Relaxed structures: BaTlSb

In BaTlSb, a fraction x of the Tl atoms was replaced by In. Every composition used one cell of 12 atoms with 4 of these sites, and the atoms and the lattice relaxed.

BaTlSb (Cmc21), relaxed in PBEsol (our DFT code):
{"group": "Cmc2_1", "cell": {"a": 4.84, "b": 8.367, "c": 11.012}, "sites": [["Ba", "4a", 0, 0.3333, 0.4981], ["Sb", "4a", 0, 0.3331, 0.1716], ["Tl", "4a", 0, 0.0005, 0.7935]]}

BaTlSb (Cmc21), relaxed in r2SCAN (our DFT code):
{"group": "Cmc2_1", "cell": {"a": 4.927, "b": 8.523, "c": 11.162}, "sites": [["Ba", "4a", 0, 0.1666, 0.9985], ["Sb", "4a", 0, 0.1668, 0.6716], ["Tl", "4a", 0, 0.4998, 0.2932]]}

BaTlSb (Cmc21), relaxed in rev-vdW-DF2 (CP2K):
{"group": "Cmc2_1", "cell": {"a": 4.985, "b": 8.625, "c": 11.1}, "sites": [["Ba", "4a", 0, 0.1666, 0.9992], ["Sb", "4a", 0, 0.1668, 0.6695], ["Tl", "4a", 0, 0.4997, 0.2946]]}

Ba2TlInSb2 (Cm), relaxed in r2SCAN (our DFT code):
{"group": "Cm", "cell": {"a": 24.304, "b": 4.835, "c": 8.372, "beta": 110.11}, "sites": [["Ba", "2a", 0.0002, 0, 0.3297], ["Ba", "2a", 0.0026, 0.5, 0.8397], ["Ba", "2a", 0.2514, 0, 0.9138], ["Ba", "2a", 0.2514, 0.5, 0.4222], ["In", "2a", 0.1072, 0, 0.1079], ["In", "2a", 0.3569, 0.5, 0.8541], ["Sb", "2a", 0.1617, 0, 0.4915], ["Sb", "2a", 0.163, 0.5, 0.9999], ["Sb", "2a", 0.4112, 0, 0.0751], ["Sb", "2a", 0.4134, 0.5, 0.5828], ["Tl", "2a", 0.102, 0.5, 0.6017], ["Tl", "2a", 0.3524, 0, 0.355]]}

Ba2TlInSb2 (Cm), relaxed in rev-vdW-DF2 (CP2K):
{"group": "Cm", "cell": {"a": 24.188, "b": 4.899, "c": 8.479, "beta": 110.48}, "sites": [["Ba", "2a", 0, 0, 0.3301], ["Ba", "2a", 0.0023, 0.5, 0.8389], ["Ba", "2a", 0.2509, 0, 0.9137], ["Ba", "2a", 0.2513, 0.5, 0.4216], ["In", "2a", 0.1058, 0, 0.1065], ["In", "2a", 0.3555, 0.5, 0.8535], ["Sb", "2a", 0.1629, 0, 0.4928], ["Sb", "2a", 0.1641, 0.5, 0.0008], ["Sb", "2a", 0.4124, 0, 0.0764], ["Sb", "2a", 0.4145, 0.5, 0.584], ["Tl", "2a", 0.1016, 0.5, 0.6012], ["Tl", "2a", 0.3519, 0, 0.354]]}

Ba4TlIn3Sb4 (Cm), relaxed in r2SCAN (our DFT code):
{"group": "Cm", "cell": {"a": 24.505, "b": 4.795, "c": 8.297, "beta": 109.78}, "sites": [["Ba", "2a", 0.2473, 0, 0.9102], ["Ba", "2a", 0.2484, 0.5, 0.4188], ["Ba", "2a", 0.4982, 0.5, 0.3314], ["Ba", "2a", 0.4993, 0, 0.8328], ["In", "2a", 0.1433, 0.5, 0.6419], ["In", "2a", 0.3938, 0, 0.3927], ["In", "2a", 0.394, 0.5, 0.8948], ["Sb", "2a", 0.0885, 0.5, 0.2582], ["Sb", "2a", 0.0889, 0, 0.7528], ["Sb", "2a", 0.3376, 0.5, 0.1712], ["Sb", "2a", 0.3391, 0, 0.672], ["Tl", "2a", 0.1482, 0, 0.1497]]}

BaInSb (Cmc21), relaxed in PBEsol (our DFT code):
{"group": "Cmc2_1", "cell": {"a": 4.702, "b": 8.127, "c": 11.408}, "sites": [["Ba", "4a", 0, 0.3333, 0.4962], ["In", "4a", 0, 0.0004, 0.7894], ["Sb", "4a", 0, 0.3331, 0.1777]]}

BaInSb (Cmc21), relaxed in r2SCAN (our DFT code):
{"group": "Cmc2_1", "cell": {"a": 4.758, "b": 8.23, "c": 11.637}, "sites": [["Ba", "4a", 0, 0.3333, 0.496], ["In", "4a", 0, 0.0002, 0.7885], ["Sb", "4a", 0, 0.3332, 0.1788]]}

BaInSb (Cmc21), relaxed in rev-vdW-DF2 (CP2K):
{"group": "Cmc2_1", "cell": {"a": 4.823, "b": 8.34, "c": 11.541}, "sites": [["Ba", "4a", 0, 0.1667, 0.9964], ["In", "4a", 0, 0.4999, 0.2907], ["Sb", "4a", 0, 0.1667, 0.6762]]}
